Relaxed structures: TaWSe2Te2

In TaWSe2Te2, one Se atom in 12 (site 2 of 4) was replaced by S, Cl or As. All runs used one cell of 36 atoms, in which the atoms and the lattice relaxed.

S substituting for Se (site 2 of 4) in TaWSe2Te2 (P3m1), 1 in 12, relaxed in r2SCAN+rVV10:
{"group": "P31m", "cell": {"a": 6.038, "c": 27.146}, "sites": [["S", "1a", 0, 0, 0.9311], ["Se", "1a", 0, 0, 0.814], ["Se", "2b", "1/3", "2/3", 0.8161], ["Se", "2b", "1/3", "2/3", 0.937], ["Se", "3c", 0, 0.3332, 0.0491], ["Se", "3c", 0, 0.3335, 0.6982], ["Ta", "1a", 0, 0, 0.1082], ["Ta", "2b", "1/3", "2/3", 0.1082], ["Ta", "3c", 0, 0.3284, 0.8765], ["Te", "1a", 0, 0, 0.3084], ["Te", "1a", 0, 0, 0.4425], ["Te", "2b", "1/3", "2/3", 0.3084], ["Te", "2b", "1/3", "2/3", 0.4425], ["Te", "3c", 0, 0.3333, 0.5724], ["Te", "3c", 0, 0.3334, 0.179], ["W", "1a", 0, 0, 0.6399], ["W", "2b", "1/3", "2/3", 0.6398], ["W", "3c", 0, 0.3333, 0.3755]]}

S substituting for Se (site 2 of 4) in TaWSe2Te2 (P3m1), 1 in 12, relaxed in rVV10:
{"group": "P31m", "cell": {"a": 6.129, "c": 27.249}, "sites": [["S", "1a", 0, 0, 0.9313], ["Se", "1a", 0, 0, 0.8129], ["Se", "2b", "1/3", "2/3", 0.8151], ["Se", "2b", "1/3", "2/3", 0.9376], ["Se", "3c", 0, 0.3332, 0.0481], ["Se", "3c", 0, 0.3335, 0.6995], ["Ta", "1a", 0, 0, 0.1079], ["Ta", "2b", "1/3", "2/3", 0.1081], ["Ta", "3c", 0, 0.3282, 0.8764], ["Te", "1a", 0, 0, 0.3074], ["Te", "1a", 0, 0, 0.4435], ["Te", "2b", "1/3", "2/3", 0.3074], ["Te", "2b", "1/3", "2/3", 0.4435], ["Te", "3c", 0, 0.3333, 0.1796], ["Te", "3c", 0, 0.3333, 0.5718], ["W", "1a", 0, 0, 0.6403], ["W", "2b", "1/3", "2/3", 0.6402], ["W", "3c", 0, 0.3334, 0.3755]]}

Cl substituting for Se (site 2 of 4) in TaWSe2Te2 (P3m1), 1 in 12, relaxed in r2SCAN+rVV10:
{"group": "P31m", "cell": {"a": 6.03, "c": 27.232}, "sites": [["Cl", "1a", 0, 0, 0.9324], ["Se", "1a", 0, 0, 0.8155], ["Se", "2b", "1/3", "2/3", 0.8142], ["Se", "2b", "1/3", "2/3", 0.9358], ["Se", "3c", 0, 0.3333, 0.6978], ["Se", "3c", 0, 0.3336, 0.0503], ["Ta", "1a", 0, 0, 0.1094], ["Ta", "2b", "1/3", "2/3", 0.1095], ["Ta", "3c", 0, 0.3375, 0.8746], ["Te", "1a", 0, 0, 0.3087], ["Te", "1a", 0, 0, 0.4426], ["Te", "2b", "1/3", "2/3", 0.3087], ["Te", "2b", "1/3", "2/3", 0.4426], ["Te", "3c", 0, 0.3333, 0.1799], ["Te", "3c", 0, 0.3334, 0.5722], ["W", "1a", 0, 0, 0.6395], ["W", "2b", "1/3", "2/3", 0.6395], ["W", "3c", 0, 0.3334, 0.3757]]}

Cl substituting for Se (site 2 of 4) in TaWSe2Te2 (P3m1), 1 in 12, relaxed in rVV10:
{"group": "P31m", "cell": {"a": 6.121, "c": 27.336}, "sites": [["Cl", "1a", 0, 0, 0.9331], ["Se", "1a", 0, 0, 0.8148], ["Se", "2b", "1/3", "2/3", 0.8134], ["Se", "2b", "1/3", "2/3", 0.9366], ["Se", "3c", 0, 0.3333, 0.6989], ["Se", "3c", 0, 0.3337, 0.0492], ["Ta", "1a", 0, 0, 0.109], ["Ta", "2b", "1/3", "2/3", 0.1092], ["Ta", "3c", 0, 0.3378, 0.8746], ["Te", "1a", 0, 0, 0.3078], ["Te", "1a", 0, 0, 0.4436], ["Te", "2b", "1/3", "2/3", 0.3078], ["Te", "2b", "1/3", "2/3", 0.4436], ["Te", "3c", 0, 0.3332, 0.1805], ["Te", "3c", 0, 0.3334, 0.5715], ["W", "1a", 0, 0, 0.6397], ["W", "2b", "1/3", "2/3", 0.6398], ["W", "3c", 0, 0.3333, 0.3758]]}

As substituting for Se (site 2 of 4) in TaWSe2Te2 (P3m1), 1 in 12, relaxed in r2SCAN+rVV10:
{"group": "P31m", "cell": {"a": 6.057, "c": 27.102}, "sites": [["As", "1a", 0, 0, 0.9349], ["Se", "1a", 0, 0, 0.8145], ["Se", "2b", "1/3", "2/3", 0.8148], ["Se", "2b", "1/3", "2/3", 0.9367], ["Se", "3c", 0, 0.3329, 0.0492], ["Se", "3c", 0, 0.3332, 0.6982], ["Ta", "1a", 0, 0, 0.1085], ["Ta", "2b", "1/3", "2/3", 0.1082], ["Ta", "3c", 0, 0.3333, 0.8765], ["Te", "1a", 0, 0, 0.3082], ["Te", "1a", 0, 0, 0.4423], ["Te", "2b", "1/3", "2/3", 0.3082], ["Te", "2b", "1/3", "2/3", 0.4423], ["Te", "3c", 0, 0.3334, 0.5724], ["Te", "3c", 0, 0.3334, 0.1789], ["W", "1a", 0, 0, 0.6399], ["W", "2b", "1/3", "2/3", 0.6399], ["W", "3c", 0, 0.3333, 0.3753]]}

As substituting for Se (site 2 of 4) in TaWSe2Te2 (P3m1), 1 in 12, relaxed in rVV10:
{"group": "P31m", "cell": {"a": 6.149, "c": 27.199}, "sites": [["As", "1a", 0, 0, 0.9353], ["Se", "1a", 0, 0, 0.8136], ["Se", "2b", "1/3", "2/3", 0.8137], ["Se", "2b", "1/3", "2/3", 0.9374], ["Se", "3c", 0, 0.333, 0.0482], ["Se", "3c", 0, 0.3331, 0.6994], ["Ta", "1a", 0, 0, 0.1083], ["Ta", "2b", "1/3", "2/3", 0.108], ["Ta", "3c", 0, 0.3343, 0.8764], ["Te", "1a", 0, 0, 0.3073], ["Te", "1a", 0, 0, 0.4433], ["Te", "2b", "1/3", "2/3", 0.3073], ["Te", "2b", "1/3", "2/3", 0.4433], ["Te", "3c", 0, 0.3334, 0.5718], ["Te", "3c", 0, 0.3334, 0.1797], ["W", "1a", 0, 0, 0.6402], ["W", "2b", "1/3", "2/3", 0.6402], ["W", "3c", 0, 0.3333, 0.3754]]}
